Relaxed structures: Ti2GeSi3

Films of Ti2GeSi3 with (110) faces were cut to different thicknesses. Each has the bulk's composition, and bare surfaces. Indices refer to the conventional cell of the ordered crystal (Pmm2). On the tetragonal axes of the simpler crystal in which Si and Ge aren't told apart, (110) is of the type {110}. The in-plane lattice was held at the bulk's, and all atoms relaxed.

Ti2GeSi3 (Pmm2), relaxed in r2SCAN:
{"group": "Pmm2", "cell": {"a": 2.981, "b": 3.434, "c": 8.474}, "sites": [["Ge", "1d", 0.5, 0.5, 0.8308], ["Si", "1a", 0, 0, 0.3315], ["Si", "1a", 0, 0, 0.6573], ["Si", "1d", 0.5, 0.5, 0.176], ["Ti", "1a", 0, 0, 0.0066], ["Ti", "1d", 0.5, 0.5, 0.4978]]}

Ti2GeSi3 (Pmm2), relaxed in PBEsol:
{"group": "Pmm2", "cell": {"a": 2.97, "b": 3.419, "c": 8.441}, "sites": [["Ge", "1d", 0.5, 0.5, 0.8319], ["Si", "1a", 0, 0, 0.3322], ["Si", "1a", 0, 0, 0.6573], ["Si", "1d", 0.5, 0.5, 0.1743], ["Ti", "1a", 0, 0, 0.0064], ["Ti", "1d", 0.5, 0.5, 0.4979]]}

Ti2GeSi3 (Pmm2), relaxed in r2SCAN+D3(BJ)+SOC:
{"group": "Pmm2", "cell": {"a": 2.959, "b": 3.41, "c": 8.422}, "sites": [["Ge", "1d", 0.5, 0.5, 0.8305], ["Si", "1a", 0, 0, 0.3313], ["Si", "1a", 0, 0, 0.658], ["Si", "1d", 0.5, 0.5, 0.1761], ["Ti", "1a", 0, 0, 0.0063], ["Ti", "1d", 0.5, 0.5, 0.4978]]}

The (110) surface of Ti2GeSi3 (Pmm2), 4.5 Å film, relaxed in r2SCAN:
12
Lattice="8.4751 0 0 0 4.5473 0 0 0 15.2418" pbc="T T F"
Ge 1.545 0.478 6.138
Si 6.903 0.478 6.531
Si 5.886 2.751 6.516
Ti 4.294 0.478 6.739
Ti 0.007 2.751 6.735
Si 2.552 2.751 6.765
Ti 0.007 0.478 8.506
Si 2.552 0.478 8.477
Ti 4.294 2.751 8.503
Si 5.886 0.478 8.725
Si 6.903 2.751 8.711
Ge 1.545 2.751 9.103

The (110) surface of Ti2GeSi3 (Pmm2), 4.5 Å film, relaxed in PBEsol:
12
Lattice="8.4413 0 0 0 4.5284 0 0 0 15.2418" pbc="T T F"
Ge 1.509 0.476 6.184
Si 6.895 0.476 6.541
Si 5.839 2.74 6.514
Ti 4.278 0.476 6.727
Ti 0.01 2.74 6.728
Si 2.572 2.74 6.742
Ti 0.01 0.476 8.514
Si 2.572 0.476 8.499
Ti 4.278 2.74 8.515
Si 5.839 0.476 8.728
Si 6.895 2.74 8.701
Ge 1.509 2.74 9.058

The (110) surface of Ti2GeSi3 (Pmm2), 4.5 Å film, relaxed in r2SCAN+D3(BJ)+SOC:
12
Lattice="8.4223 0 0 0 4.5151 0 0 0 15.2418" pbc="T T F"
Ge 1.536 0.474 6.134
Si 6.865 0.474 6.53
Si 5.845 2.732 6.517
Ti 4.264 0.474 6.73
Ti 0.006 2.732 6.728
Si 2.539 2.732 6.762
Ti 0.006 0.474 8.514
Si 2.539 0.474 8.48
Ti 4.264 2.732 8.512
Si 5.845 0.474 8.725
Si 6.865 2.732 8.712
Ge 1.536 2.732 9.107

The (110) surface of Ti2GeSi3 (Pmm2), 6.7 Å film, relaxed in r2SCAN:
18
Lattice="8.4751 0 0 0 4.5473 0 0 0 17.4836" pbc="T T F"
Ti 4.268 0.637 6.387
Ge 1.56 0.637 6.523
Si 2.987 2.911 6.457
Si 5.635 2.91 6.516
Si 6.848 0.636 6.701
Ti 8.397 2.91 6.812
Si 3.032 0.637 8.742
Si 5.486 0.637 8.742
Ti 8.425 0.637 8.742
Ge 1.654 2.91 8.742
Ti 4.234 2.91 8.742
Si 6.769 2.91 8.742
Ti 8.397 2.911 10.671
Si 6.848 0.637 10.783
Ge 1.56 0.637 10.96
Si 2.987 2.91 11.027
Si 5.635 2.911 10.968
Ti 4.268 0.636 11.097

The (110) surface of Ti2GeSi3 (Pmm2), 6.7 Å film, relaxed in PBEsol:
18
Lattice="8.4413 0 0 0 4.5284 0 0 0 17.4836" pbc="T T F"
Ti 4.253 0.634 6.394
Ge 1.528 0.634 6.515
Si 2.941 2.898 6.481
Si 5.619 2.898 6.526
Si 6.851 0.634 6.695
Ti 8.372 2.898 6.801
Si 3.009 0.634 8.742
Si 5.472 0.634 8.742
Ti 8.404 0.634 8.742
Ge 1.634 2.898 8.742
Ti 4.221 2.898 8.742
Si 6.765 2.898 8.742
Ti 8.372 2.899 10.683
Si 6.851 0.634 10.788
Ge 1.528 0.634 10.969
Si 2.941 2.899 11.002
Si 5.619 2.899 10.957
Ti 4.253 0.634 11.09

The (110) surface of Ti2GeSi3 (Pmm2), 6.7 Å film, relaxed in r2SCAN+D3(BJ)+SOC:
18
Lattice="8.4223 0 0 0 4.5151 0 0 0 17.4836" pbc="T T F"
Ti 4.245 0.632 6.386
Ge 1.537 0.632 6.494
Si 2.938 2.89 6.474
Si 5.607 2.89 6.523
Si 6.819 0.632 6.699
Ti 8.353 2.89 6.787
Si 2.996 0.632 8.742
Si 5.463 0.632 8.742
Ti 8.387 0.632 8.742
Ge 1.635 2.89 8.742
Ti 4.211 2.89 8.742
Si 6.745 2.89 8.742
Ti 8.353 2.89 10.697
Si 6.819 0.632 10.784
Ge 1.537 0.632 10.989
Si 2.938 2.89 11.009
Si 5.607 2.89 10.96
Ti 4.245 0.632 11.098

The (110) surface of Ti2GeSi3 (Pmm2), 9.0 Å film, relaxed in r2SCAN:
24
Lattice="8.4751 0 0 0 4.5473 0 0 0 19.7254" pbc="T T F"
Ge 1.577 0.796 6.437
Ti 4.268 0.794 6.388
Si 2.997 3.067 6.434
Si 5.636 3.067 6.514
Ti 8.383 3.066 6.558
Si 6.833 0.793 6.652
Si 2.954 0.796 8.67
Ti 8.42 0.796 8.676
Ge 1.511 3.07 8.739
Ti 4.246 3.07 8.706
Si 5.589 0.796 8.754
Si 6.914 3.069 8.757
Ge 1.511 0.796 10.986
Ti 4.246 0.795 11.019
Si 6.914 0.797 10.968
Si 5.589 3.07 10.971
Ti 8.42 3.07 11.049
Si 2.954 3.069 11.055
Si 6.833 3.072 13.073
Si 5.636 0.798 13.211
Ti 8.383 0.799 13.167
Si 2.997 0.799 13.291
Ge 1.577 3.069 13.288
Ti 4.268 3.072 13.338

The (110) surface of Ti2GeSi3 (Pmm2), 9.0 Å film, relaxed in PBEsol:
24
Lattice="8.4413 0 0 0 4.5284 0 0 0 19.7254" pbc="T T F"
Ti 4.245 0.794 6.412
Ge 1.54 0.795 6.452
Si 2.91 3.058 6.492
Si 5.637 3.059 6.538
Ti 8.369 3.059 6.531
Si 6.837 0.795 6.624
Si 2.926 0.793 8.694
Ti 8.399 0.793 8.659
Ge 1.466 3.057 8.75
Ti 4.236 3.057 8.709
Si 5.588 0.793 8.752
Si 6.939 3.057 8.765
Ge 1.466 0.793 10.975
Ti 4.236 0.792 11.017
Si 6.939 0.792 10.96
Si 2.926 3.057 11.031
Si 5.588 3.057 10.974
Ti 8.399 3.057 11.067
Si 6.837 3.055 13.101
Si 2.91 0.791 13.234
Si 5.637 0.791 13.187
Ti 8.369 0.791 13.194
Ge 1.54 3.055 13.274
Ti 4.245 3.055 13.314

The (110) surface of Ti2GeSi3 (Pmm2), 9.0 Å film, relaxed in r2SCAN+D3(BJ)+SOC:
24
Lattice="8.4223 0 0 0 4.5151 0 0 0 19.7254" pbc="T T F"
Ge 1.551 0.792 6.431
Ti 4.237 0.792 6.399
Si 2.933 3.048 6.471
Si 5.611 3.051 6.531
Ti 8.345 3.051 6.534
Si 6.801 0.794 6.644
Si 2.917 0.791 8.682
Ti 8.38 0.791 8.669
Ge 1.486 3.049 8.746
Ti 4.225 3.05 8.714
Si 5.572 0.791 8.757
Si 6.897 3.049 8.763
Ge 1.486 0.79 10.98
Ti 4.225 0.789 11.011
Si 6.897 0.79 10.963
Si 2.917 3.047 11.043
Si 5.572 3.047 10.968
Ti 8.38 3.047 11.057
Si 6.801 3.044 13.081
Si 5.611 0.788 13.195
Ti 8.345 0.787 13.191
Si 2.933 0.79 13.254
Ge 1.551 3.046 13.294
Ti 4.237 3.046 13.327
